Relaxed structures: ZrSe2

The amount of Nb in ZrSe2 was varied, by putting it in place of one Zr atom in cells of 48, 24 and 12 atoms. In each cell the atoms and the lattice relaxed.

ZrSe2 (P21/c), relaxed in r2SCAN (our DFT code):
{"group": "P2_1/c", "cell": {"a": 6.452, "b": 6.721, "c": 6.678, "beta": 99.28}, "sites": [["Se", "4e", 0.0811, 0.1354, 0.8174], ["Se", "4e", 0.4253, 0.7313, 0.9942], ["Zr", "4e", 0.288, 0.0612, 0.2012]]}

ZrSe2 (P21/c), relaxed in LDA (VASP):
{"group": "P2_1/c", "cell": {"a": 6.227, "b": 6.642, "c": 6.495, "beta": 98.0}, "sites": [["Se", "4e", 0.0865, 0.1234, 0.8032], ["Se", "4e", 0.4139, 0.7232, 0.0003], ["Zr", "4e", 0.2918, 0.0615, 0.196]]}

ZrSe2 (P21/c), relaxed in revTPSS (VASP):
{"group": "P2_1/c", "cell": {"a": 6.294, "b": 6.757, "c": 6.578, "beta": 97.74}, "sites": [["Se", "4e", 0.0894, 0.1214, 0.8024], ["Se", "4e", 0.4155, 0.7229, 0.0011], ["Zr", "4e", 0.2911, 0.061, 0.196]]}

ZrSe2 (P21/c), relaxed in AM05 (SIESTA):
{"group": "P2_1/c", "cell": {"a": 6.312, "b": 6.723, "c": 6.563, "beta": 98.16}, "sites": [["Se", "4e", 0.0874, 0.1225, 0.803], ["Se", "4e", 0.4168, 0.725, 0.9998], ["Zr", "4e", 0.2894, 0.0617, 0.1969]]}

Nb substituting for Zr in ZrSe2 (P21/c), 6.25% Nb, spin-polarized, relaxed in r2SCAN (our DFT code):
48
Lattice="5.3631 6.7091 6.6079 -5.3628 6.6935 -6.5926 -7.537 -6.6939 6.5857" pbc="T T T"
Se -6.088 5.784 -5.444
Se -3.166 5.143 -3.328
Se -6.614 4.277 -2.122
Zr -4.258 2.92 -1.961
Zr -1.649 6.29 -1.311
Se -9.211 1.787 0.025
Se -2.742 1.775 0.035
Se -3.702 4.892 -0.033
Se -2.754 8.51 0.055
Se -7.167 -0.935 1.183
Se -7.168 5.774 1.184
Se -0.713 5.786 1.211
Zr -11.249 0.406 1.326
Zr -4.806 0.416 1.321
Zr -4.813 7.11 1.332
Zr -8.653 3.754 1.94
Zr -2.181 3.75 1.967
Zr -2.186 10.463 1.975
Se -6.292 2.426 2.117
Se 0.193 2.445 2.107
Se 0.187 9.141 2.118
Se -4.248 -1.557 3.239
Se -9.738 1.554 3.34
Se -3.303 1.562 3.348
Se -4.248 5.146 3.259
Se 2.261 5.173 3.3
Se -3.298 8.255 3.346
Se -7.713 -2.413 4.491
Se -7.737 4.324 4.453
Se -1.255 4.27 4.494
Zr -5.372 -3.764 4.615
Zr -5.359 2.952 4.637
Zr 1.107 2.958 4.633
Zr -2.73 -0.41 5.261
Zr -2.731 6.284 5.272
Nb 3.776 6.286 5.291
Se -0.369 0.927 5.402
Se -6.846 0.961 5.425
Se -0.388 7.631 5.417
Se -4.811 -1.786 6.541
Se 1.72 4.965 6.525
Se -3.838 1.803 6.647
Se -4.796 4.905 6.565
Zr -5.881 0.42 7.949
Zr -3.284 3.76 8.582
Se -0.922 2.433 8.706
Se -4.361 1.533 9.978
Se -1.486 0.926 12.012

Nb substituting for Zr in ZrSe2 (P21/c), 6.25% Nb, spin-polarized, relaxed in PBEsol (our DFT code):
48
Lattice="5.2701 6.6752 6.5223 -5.2669 6.6621 -6.5119 -7.263 -6.6651 6.3892" pbc="T T T"
Se -6.013 5.852 -5.32
Se -3.173 5.17 -3.25
Zr -4.142 2.905 -1.993
Se -6.499 4.172 -2.044
Zr -1.639 6.262 -1.264
Se -8.879 1.835 -0.095
Se -2.597 1.807 -0.04
Se -3.658 4.809 -0.029
Se -2.607 8.52 -0.009
Se -7.006 -0.846 1.188
Zr -10.878 0.398 1.166
Zr -4.635 0.41 1.212
Se -7.001 5.825 1.188
Zr -4.64 7.071 1.223
Se -0.732 5.846 1.279
Se -6.05 2.492 1.928
Zr -8.416 3.737 1.868
Zr -2.114 3.726 1.94
Se 0.271 2.525 1.965
Se 0.256 9.189 1.975
Zr -2.125 10.407 1.952
Se -4.165 -1.499 3.17
Se -9.364 1.493 3.155
Se -3.113 1.5 3.211
Se -4.16 5.166 3.185
Se -3.108 8.16 3.207
Se 2.162 5.21 3.31
Zr -5.149 -3.74 4.438
Se -7.501 -2.493 4.434
Se -7.516 4.217 4.399
Zr -5.138 2.931 4.461
Zr 1.128 2.932 4.52
Se -1.232 4.16 4.49
Zr -2.638 -0.408 5.168
Se -0.263 0.827 5.195
Se -6.55 0.862 5.162
Zr -2.638 6.253 5.173
Nb 3.714 6.267 5.235
Se -0.284 7.503 5.203
Se -4.685 -1.83 6.411
Se -3.602 1.842 6.45
Se -4.668 4.824 6.427
Se 1.694 4.894 6.43
Zr -5.619 0.412 7.703
Se -0.767 2.506 8.425
Zr -3.133 3.74 8.421
Se -4.084 1.464 9.712
Se -1.277 0.827 11.655

Nb substituting for Zr in ZrSe2 (P21/c), 12.5% Nb, spin-polarized, relaxed in r2SCAN (our DFT code):
24
Lattice="5.3549 0.0148 6.5947 -6.4415 6.686 0.0128 -6.4423 -6.6868 -0.0162" pbc="T T T"
Se -9.18 1.764 0.024
Se -2.764 1.798 0.056
Se -7.168 -0.918 1.152
Se -0.715 -0.923 1.181
Zr -11.235 0.412 1.316
Zr -4.788 0.402 1.356
Zr -2.194 -2.953 1.929
Zr -2.195 3.744 1.981
Se -6.259 -4.238 2.096
Se -6.267 2.416 2.115
Se -3.3 -5.131 3.331
Se -4.182 -1.53 3.287
Se -4.257 5.132 3.258
Se -3.27 1.526 3.383
Se -1.283 -2.377 4.443
Se -1.256 4.297 4.488
Zr -5.363 -3.738 4.618
Zr -5.343 2.933 4.636
Nb -2.664 -0.417 5.279
Zr 3.691 -0.401 5.269
Se -0.396 0.926 5.424
Se -6.857 0.963 5.414
Se -4.732 -1.728 6.509
Se 1.631 -1.791 6.551

Nb substituting for Zr in ZrSe2 (P21/c), 12.5% Nb, spin-polarized, relaxed in PBEsol (our DFT code):
24
Lattice="5.2546 0.0132 6.5214 -6.2455 6.6466 -0.05 -6.2514 -6.652 -0.0715" pbc="T T T"
Se -3.692 -1.852 -0.035
Se -2.607 1.838 -0.002
Se -6.997 -0.833 1.136
Zr -10.856 0.402 1.148
Se -0.733 -0.837 1.241
Zr -4.598 0.393 1.255
Se -5.998 -4.129 1.914
Zr -2.135 -2.934 1.912
Se -6.009 2.479 1.919
Zr -2.14 3.714 1.973
Se -3.102 -5.155 3.203
Se -4.099 -1.463 3.243
Se -4.172 5.153 3.192
Se -3.071 1.451 3.261
Se -1.249 -2.44 4.445
Zr -5.138 -3.729 4.454
Zr -5.125 2.913 4.463
Se -1.23 4.187 4.488
Nb -2.552 -0.406 5.183
Zr 3.586 -0.393 5.239
Se -0.284 0.832 5.229
Se -6.553 0.859 5.154
Se -4.573 -1.775 6.372
Se -3.579 1.818 6.411

Nb substituting for Zr in ZrSe2 (P21/c), 25% Nb, spin-polarized, relaxed in r2SCAN (our DFT code):
12
Lattice="-6.4288 -0.0004 0.0014 1.0894 -0.0338 -6.5991 -0.0002 -6.6473 -0.035" pbc="T T T"
Se -1.661 -4.927 -6.589
Se 0.37 -0.962 -5.462
Zr -3.681 -6.274 -5.279
Zr -1.124 -2.979 -4.676
Se -5.158 -4.259 -4.496
Se -3.105 -1.557 -3.319
Se -2.188 -5.153 -3.232
Se -0.187 -2.352 -2.182
Zr -4.261 -3.745 -1.977
Nb -1.59 -0.439 -1.314
Se -5.787 -5.703 -1.179
Se -3.666 -1.738 -0.09

Nb substituting for Zr in ZrSe2 (P21/c), 25% Nb, spin-polarized, relaxed in PBEsol (our DFT code):
12
Lattice="-6.1559 -0.0055 -0.1002 0.9389 -0.0135 -6.3082 -0.0059 -6.7109 -0.0136" pbc="T T T"
Se -2.625 -1.89 -6.367
Zr -3.582 -6.358 -5.216
Se 0.161 -0.761 -5.038
Se -4.892 -4.098 -4.609
Zr -1.142 -3.011 -4.361
Se -2.088 -5.294 -3.192
Se -3.113 -1.453 -3.131
Zr -4.139 -3.764 -2.032
Se -0.337 -2.558 -1.823
Se -5.449 -5.979 -1.457
Nb -1.585 -0.378 -1.201
Se -2.547 -4.836 -0.104

Nb substituting for Zr in ZrSe2 (P21/c), 25% Nb, spin-polarized, relaxed in LDA (VASP) (doubtful):
12
Lattice="-6.0842 -0.0066 -0.118 0.9085 -0.0103 -6.2338 -0.0072 -6.6982 -0.0102" pbc="T T T"
Se -2.629 -1.911 -6.289
Zr -3.546 -6.349 -5.199
Se 0.133 -0.737 -4.94
Se -4.836 -4.075 -4.604
Zr -1.136 -2.999 -4.291
Se -2.068 -5.295 -3.172
Se -3.11 -1.434 -3.098
Zr -4.103 -3.762 -2.03
Se -0.349 -2.568 -1.753
Se -5.377 -5.992 -1.499
Nb -1.584 -0.369 -1.178
Se -2.492 -4.801 -0.12

Nb substituting for Zr in ZrSe2 (P21/c), 25% Nb, spin-polarized, relaxed in revTPSS (VASP):
12
Lattice="-6.1933 -0.0063 -0.1069 0.9383 -0.0188 -6.3814 -0.0068 -6.7683 -0.0192" pbc="T T T"
Se -2.657 -1.906 -6.443
Zr -3.607 -6.419 -5.271
Se 0.145 -0.772 -5.105
Se -4.918 -4.135 -4.658
Zr -1.159 -3.043 -4.433
Se -2.104 -5.338 -3.237
Se -3.128 -1.475 -3.174
Zr -4.157 -3.797 -2.054
Se -0.347 -2.579 -1.876
Se -5.476 -6.021 -1.465
Nb -1.592 -0.39 -1.223
Se -2.571 -4.885 -0.106

Nb substituting for Zr in ZrSe2 (P21/c), 25% Nb, spin-polarized, relaxed in AM05 (SIESTA):
12
Lattice="-6.2029 -0.0068 -0.0934 0.9538 -0.0094 -6.344 -0.0073 -6.7446 -0.0097" pbc="T T T"
Se -2.637 -1.886 -6.396
Zr -3.619 -6.383 -5.228
Se 0.169 -0.76 -5.064
Se -4.927 -4.116 -4.624
Zr -1.135 -3.017 -4.389
Se -2.103 -5.308 -3.207
Se -3.131 -1.471 -3.15
Zr -4.171 -3.786 -2.032
Se -0.332 -2.573 -1.835
Se -5.489 -6.008 -1.454
Nb -1.585 -0.385 -1.211
Se -2.579 -4.872 -0.094
